Magnetic moments of Tm2Mn4NiB4 (C2/m)

The starting structure is that of Pr2Ni5B4 (C2/m), with Pr replaced by Tm, and the Ni on one of its sites replaced by Mn.

VASP relaxed the atoms and the lattice in PBE, with PBE PAW potentials (B, Mn_pv, Ni_pv, Tm_3), a 520 eV cutoff, Gaussian smearing of 0.1 eV and 6×6×5 k-points along the computed cell's own vectors. The spins are collinear and spin–orbit coupling is left out, so no moment has an orbital part. An atom's moment is the part within a sphere round it, so the atoms' moments needn't add up to the cell's. In a test, such moments on V to Ni lay typically 0.2 to 0.4 μB from measured ordered moments. In a test, a search of spin orders like the one below ended with antiparallel spins for three in four known antiferromagnets, and with parallel ones for seven in eight ferromagnets.

Computing times, on virtual CPUs of a shared server
Method | k-points | Work | Runs | Total CPU time
PBE (VASP) | 6×6×5 | 1 cell of 11 atoms, relaxed | 8 | 4.3 h
A total includes any relaxation, mostly from another method's geometry, and further runs for band edges, spin states, other properties or references, whose cells and meshes can differ.

The 4f electrons of Tm are frozen in the core, as in Tm³⁺, so no computed moment includes theirs. By Hund's rules the free ion has 7 μB, from spin and orbit together, and a crystal's field can lower that. The PBE formation energy is against the pure elements, each relaxed by the same method, and has no fitted corrections. In a test on known compounds, such values lay typically 0.05 eV per atom from measured enthalpies, and over 0.18 in one case of ten. It doesn't show whether the crystal is stable against other compounds.

The crystal is monoclinic, C2/m (No. 12), with a = 10.008 Å, b = 5.001 Å, c = 6.785 Å, β = 127.0°. These and the sites are of the conventional cell, and the computed one has 11 atoms.

Element | Site | Position | Spin moment in PBE, without the 4f electrons of Tm (μB)
B | 4i | 0.7730, 0, 0.1731 | −0.08
B | 4i | 0.5954, 0, 0.1520 | −0.07
Mn | 8j | 0.4166, 0.2548, 0.1151 | 1.92
Ni | 2c | 0, 0, 1/2 | 0.26
Tm | 4i | 0.2865, 0, 0.3704 | −0.10

Property | Method and value
Net spin moment of the 11-atom cell, without the 4f electrons of Tm | PBE gives 7.55 μB
Formation energy | PBE gives −0.324 eV/atom
Volume | PBE gives 12.32 Å³ per atom

In PBE the state given has parallel spins, and no gap or one of under 0.1 eV. Its spins started with sizes of 4 μB on Mn and 1.5 μB on Ni. The crystal was first relaxed from a start with parallel spins, and two other patterns of signs were then tried at that geometry. The first state is the one given. The nearest other had antiparallel spins that cancel, and lay 10 meV per atom of Mn above it. So small a difference leaves the true order open. The relaxation kept the symmetry of the atoms and their starting spins. Any distortions of under 0.02 Å were then averaged out.